Relaxed structures: SrMg2Bi2

One point defect at a time was put into SrMg2Bi2: Mg vacancy; Mg-on-Sr antisite; Mg interstitial. The perfect cell has 30 atoms. Its lattice was held, and the atoms relaxed.

A neutral Mg vacancy in SrMg2Bi2 (P-3m1), 30-atom cell, relaxed in r2SCAN (VASP):
{"group": "P31m", "cell": {"a": 8.332, "c": 15.978}, "sites": [["Bi", "1a", 0, 0, 0.1274], ["Bi", "1a", 0, 0, 0.6223], ["Bi", "2b", "1/3", "2/3", 0.1266], ["Bi", "2b", "1/3", "2/3", 0.6294], ["Bi", "3c", 0, 0.6662, 0.3721], ["Bi", "3c", 0, 0.6747, 0.8715], ["Mg", "1a", 0, 0, 0.3135], ["Mg", "2b", "1/3", "2/3", 0.3125], ["Mg", "2b", "1/3", "2/3", 0.8157], ["Mg", "3c", 0, 0.6663, 0.1865], ["Mg", "3c", 0, 0.677, 0.6899], ["Sr", "3c", 0, 0.3325, 0.9964], ["Sr", "3c", 0, 0.3336, 0.502]]}

A neutral Mg vacancy in SrMg2Bi2 (P-3m1), 30-atom cell, relaxed in PBEsol (VASP):
{"group": "P31m", "cell": {"a": 8.301, "c": 15.77}, "sites": [["Bi", "1a", 0, 0, 0.38], ["Bi", "1a", 0, 0, 0.8757], ["Bi", "2b", "1/3", "2/3", 0.3721], ["Bi", "2b", "1/3", "2/3", 0.8754], ["Bi", "3c", 0, 0.6667, 0.6256], ["Bi", "3c", 0, 0.6811, 0.1273], ["Mg", "1a", 0, 0, 0.6864], ["Mg", "2b", "1/3", "2/3", 0.1819], ["Mg", "2b", "1/3", "2/3", 0.6867], ["Mg", "3c", 0, 0.6669, 0.814], ["Mg", "3c", 0, 0.6765, 0.3111], ["Sr", "3c", 0, 0.3347, 0.4978], ["Sr", "3c", 0, 0.3356, 0.0039]]}

A neutral Mg-on-Sr antisite in SrMg2Bi2 (P-3m1), 30-atom cell, relaxed in r2SCAN (VASP):
{"group": "P-31m", "cell": {"a": 8.332, "c": 15.978}, "sites": [["Bi", "6k", 0, 0.3216, 0.8781], ["Bi", "6k", 0, 0.3358, 0.3701], ["Mg", "1a", 0, 0, 0], ["Mg", "6k", 0, 0.3289, 0.6909], ["Mg", "6k", 0, 0.3385, 0.184], ["Sr", "1b", 0, 0, 0.5], ["Sr", "2c", "1/3", "2/3", 0], ["Sr", "2d", "1/3", "2/3", 0.5]]}

A neutral Mg-on-Sr antisite in SrMg2Bi2 (P-3m1), 30-atom cell, relaxed in PBEsol (VASP):
{"group": "P-31m", "cell": {"a": 8.301, "c": 15.77}, "sites": [["Bi", "6k", 0, 0.32, 0.1195], ["Bi", "6k", 0, 0.3362, 0.6277], ["Mg", "1a", 0, 0, 0], ["Mg", "6k", 0, 0.3282, 0.3094], ["Mg", "6k", 0, 0.3404, 0.8163], ["Sr", "1b", 0, 0, 0.5], ["Sr", "2c", "1/3", "2/3", 0], ["Sr", "2d", "1/3", "2/3", 0.5]]}

A neutral Mg interstitial in SrMg2Bi2 (P-3m1), 30-atom cell, spin-polarized, relaxed in r2SCAN (VASP):
{"group": "P-31m", "cell": {"a": 8.332, "c": 15.978}, "sites": [["Bi", "6k", 0, 0.3315, 0.6219], ["Bi", "6k", 0, 0.3333, 0.1225], ["Mg", "1b", 0, 0, 0.5], ["Mg", "6k", 0, 0.333, 0.9373], ["Mg", "6k", 0, 0.3422, 0.4352], ["Sr", "2e", 0, 0, 0.2495], ["Sr", "4h", "1/3", "2/3", 0.2494]]}

A neutral Mg interstitial in SrMg2Bi2 (P-3m1), 30-atom cell, spin-polarized, relaxed in PBEsol (VASP) (doubtful):
{"group": "P-31m", "cell": {"a": 8.301, "c": 15.77}, "sites": [["Bi", "6k", 0, 0.3237, 0.8774], ["Bi", "6k", 0, 0.3341, 0.3752], ["Mg", "1a", 0, 0, 0], ["Mg", "6k", 0, 0.3331, 0.5633], ["Mg", "6k", 0, 0.3495, 0.0662], ["Sr", "2e", 0, 0, 0.2527], ["Sr", "4h", "1/3", "2/3", 0.2493]]}
